Relaxed structures: NpAsS

Films of NpAsS with (100) faces were cut to different thicknesses. Each has the bulk's composition, and bare surfaces. The in-plane lattice was held at the bulk's, and all atoms relaxed.

NpAsS (P4/nmm), spin-polarized, relaxed in PBEsol (our DFT code):
{"group": "P4/nmm", "origin": 2, "cell": {"a": 3.802, "c": 7.958}, "sites": [["As", "2a", 0.25, 0.75, 0], ["Np", "2c", 0.25, 0.25, 0.7055], ["S", "2c", 0.25, 0.25, 0.3611]]}

NpAsS (P4/nmm), spin-polarized, relaxed in LDA (our DFT code):
{"group": "P4/nmm", "origin": 2, "cell": {"a": 3.772, "c": 7.867}, "sites": [["As", "2a", 0.25, 0.75, 0], ["Np", "2c", 0.25, 0.25, 0.7053], ["S", "2c", 0.25, 0.25, 0.3608]]}

NpAsS (P4/nmm), spin-polarized, relaxed in r2SCAN (VASP):
{"group": "P4/nmm", "origin": 2, "cell": {"a": 3.893, "c": 8.461}, "sites": [["As", "2a", 0.25, 0.75, 0], ["Np", "2c", 0.25, 0.25, 0.7142], ["S", "2c", 0.25, 0.25, 0.3695]]}

The (100) surface of NpAsS (P4/nmm), 3.8 Å film, spin-polarized, relaxed in PBEsol (our DFT code):
6
Lattice="3.8017 0 0 0 7.9579 0 0 0 14.901" pbc="T T F"
S 1.901 4.051 5.899
As 0 0.454 6.741
Np 0 5.539 6.946
Np 1.901 2.419 7.955
As 1.901 7.504 8.16
S 0 3.907 9.002

The (100) surface of NpAsS (P4/nmm), 3.8 Å film, spin-polarized, relaxed in LDA (our DFT code):
6
Lattice="3.7716 0 0 0 7.8668 0 0 0 14.901" pbc="T T F"
S 1.886 3.977 5.933
As 0 0.469 6.752
Np 0 5.483 6.919
Np 1.886 2.384 7.982
As 1.886 7.398 8.149
S 0 3.89 8.968

The (100) surface of NpAsS (P4/nmm), 5.7 Å film, spin-polarized, relaxed in PBEsol (our DFT code):
9
Lattice="3.8017 0 0 0 7.9579 0 0 0 16.802" pbc="T T F"
As 0 0.135 6.485
S 1.901 4.971 6.562
Np 1.901 2.343 6.653
As 1.901 0.001 8.401
S 0 2.861 8.401
Np 0 5.583 8.401
Np 1.901 2.343 10.149
S 1.901 4.971 10.24
As 0 0.135 10.317

The (100) surface of NpAsS (P4/nmm), 5.7 Å film, spin-polarized, relaxed in LDA (our DFT code):
9
Lattice="3.7716 0 0 0 7.8668 0 0 0 16.802" pbc="T T F"
As 0 0.127 6.497
S 1.886 4.924 6.58
Np 1.886 2.315 6.663
S 0 2.828 8.401
Np 0 5.523 8.401
As 1.886 7.861 8.401
Np 1.886 2.315 10.139
S 1.886 4.924 10.222
As 0 0.127 10.305

The (100) surface of NpAsS (P4/nmm), 7.6 Å film, spin-polarized, relaxed in PBEsol (our DFT code):
12
Lattice="3.8017 0 0 0 7.9579 0 0 0 18.7031" pbc="T T F"
S 1.901 4.981 6.445
As 0 0.115 6.55
Np 1.901 2.403 6.776
Np 0 5.62 8.225
As 1.901 0.015 8.331
S 0 2.887 8.55
S 1.901 5.071 10.153
As 0 7.943 10.373
Np 1.901 2.338 10.478
Np 0 5.555 11.927
As 1.901 7.843 12.153
S 0 2.977 12.258

The (100) surface of NpAsS (P4/nmm), 7.6 Å film, spin-polarized, relaxed in LDA (our DFT code):
12
Lattice="3.7716 0 0 0 7.8668 0 0 0 18.7031" pbc="T T F"
As 0 0.115 6.543
S 1.886 4.929 6.477
Np 1.886 2.363 6.782
Np 0 5.556 8.239
As 1.886 0.011 8.349
S 0 2.847 8.549
S 1.886 5.02 10.154
As 0 7.856 10.354
Np 1.886 2.311 10.464
Np 0 5.504 11.921
S 0 2.938 12.226
As 1.886 7.751 12.16

The (100) surface of NpAsS (P4/nmm), 7.6 Å film, spin-polarized, relaxed in r2SCAN (VASP):
12
Lattice="3.8929 0 0 0 8.4607 0 0 0 18.7031" pbc="T T F"
S 1.946 5.223 6.314
As 0 0.13 6.537
Np 1.946 2.578 6.766
Np 0 5.994 8.081
As 1.946 0.016 8.21
S 0 3.136 8.586
S 1.946 5.325 10.117
As 0 8.444 10.493
Np 1.946 2.467 10.622
Np 0 5.883 11.937
As 1.946 8.33 12.166
S 0 3.238 12.389

The (100) surface of NpAsS (P4/nmm), 9.5 Å film, spin-polarized, relaxed in PBEsol (our DFT code):
15
Lattice="3.8017 0 0 0 7.9579 0 0 0 20.6041" pbc="T T F"
As 0 0.112 6.484
S 1.901 4.975 6.524
Np 1.901 2.366 6.717
Np 0 5.611 8.324
As 1.901 7.951 8.321
S 0 2.877 8.473
Np 1.901 2.321 10.302
S 1.901 5.086 10.302
As 0 7.94 10.302
S 0 2.877 12.132
Np 0 5.611 12.281
As 1.901 7.951 12.283
Np 1.901 2.366 13.887
As 0 0.112 14.12
S 1.901 4.975 14.08

The (100) surface of NpAsS (P4/nmm), 9.5 Å film, spin-polarized, relaxed in LDA (our DFT code):
15
Lattice="3.7716 0 0 0 7.8668 0 0 0 20.6041" pbc="T T F"
As 0 0.103 6.51
S 1.886 4.926 6.556
Np 1.886 2.337 6.738
Np 0 5.544 8.343
As 1.886 7.857 8.34
S 0 2.842 8.484
Np 1.886 2.307 10.302
S 1.886 5.034 10.302
As 0 7.852 10.302
S 0 2.842 12.12
Np 0 5.544 12.261
As 1.886 7.857 12.264
Np 1.886 2.337 13.866
S 1.886 4.926 14.048
As 0 0.103 14.094
